Relaxed structures: Ba2ZrTiO6

In Ba2ZrTiO6, every Ti atom was replaced by Nb, Sn, Hf or Pb. Each began in the structure of Ba2ZrTiO6, and the atoms and the lattice relaxed within its symmetry.

Ba2ZrHfO6 (P4/mmm), held on the lattice of Ba2ZrTiO6, relaxed in PBE (VASP):
{"group": "P4/mmm", "cell": {"a": 5.83, "c": 4.16}, "sites": [["Ba", "2e", 0, 0.5, 0.5], ["Hf", "1c", 0.5, 0.5, 0], ["O", "1b", 0, 0, 0.5], ["O", "1d", 0.5, 0.5, 0.5], ["O", "4j", 0.2512, 0.2512, 0], ["Zr", "1a", 0, 0, 0]]}
